Crystal record: Ca2TiBiO6 (R3)

This crystal was built from Ca2SnBiO6 (R3) by replacing Sn by Ti.

Structure relaxed by r2SCAN in the program VASP. Relaxed separately: PBEsol (VASP) and the machine-learned potential MACE-MPA-0.

Computing times, on virtual CPUs of a shared Intel Xeon server
Method | k-points | One run
r2SCAN (VASP) | 7×7×7 | 3.3 min on 6 CPUs
PBEsol (VASP) | 7×7×7 | 4 min on 2 CPUs
MS2 (VASP) | 7×7×7 | 5.4 min on 2 CPUs
MACE-MPA-0 | n/a | under 1 s on 1 CPU
One run is the wall time to compute the 10-atom cell from scratch, at fixed geometry with those k-points, plus any analysis of its bands, orbitals and charges, which differs between methods.

A machine-learned potential finds that this structure, once disturbed, distorts and gains at least 19 meV per atom. Optical values are for the mean permittivity over polarisations, from direct transitions, broadened by 0.1 eV or more, and lack excitons, local fields and phonons. They have a k-mesh of their own (10×10×10), which can leave them a few per cent off. Free electrons have Gaussian fillings of 0.2 eV here, and an assumed damping of 0.1 eV. In tests on known metals, the reflectance of orange or red light was typically 5 points off, but up to 30 in coloured ones such as copper and gold. In tests on known crystals, the index and extinction at 193 nm were typically 0.1 off, and at times 0.6. The density of states is a broadened average over interpolated bands, and can be 20% or more from the value at the Fermi level itself.

Property | r2SCAN | PBEsol | MACE-MPA-0
Formation energy (eV/atom) | −2.668 | −2.535 | −2.606
Volume per atom (Å³) | 13.22 | 13.08 | 13.87
Reflectance at 589 nm (%) | 29.6 | 22.7 | n/a
Refractive index at 589 nm | 2.86 | 2.11 | n/a
Extinction coefficient at 193 nm | 1.19 | 1.30 | n/a
Bulk modulus (GPa) | n/a | n/a | 96
Density of states at E_F (states/eV per atom) | 0.32 | 0.34 | n/a

It has no band gap in r2SCAN, and the states at the Fermi level are mainly O p and Bi s. The hybrid HSE06 in the program VASP has no result, as it failed a test of convergence.

At 0 K, MACE-MPA-0 finds it unstable, with imaginary vibration in a supercell of 80 atoms (down to 79i cm⁻¹).

data_Ca2TiBiO6
_symmetry_space_group_name_H-M 'R3'
_symmetry_Int_Tables_number 146
_cell_length_a 5.656
_cell_length_b 5.656
_cell_length_c 14.323
_cell_angle_alpha 90
_cell_angle_beta 90
_cell_angle_gamma 120
loop_
_atom_site_label
_atom_site_fract_x
_atom_site_fract_y
_atom_site_fract_z
O1 0.3445 0.0731 0.1165
O2 0.2902 0.3708 0.2912
Ca1 0 0 0.9955
Ca2 0 0 0.4939
Ti1 0 0 0.7184
Bi1 0 0 0.2207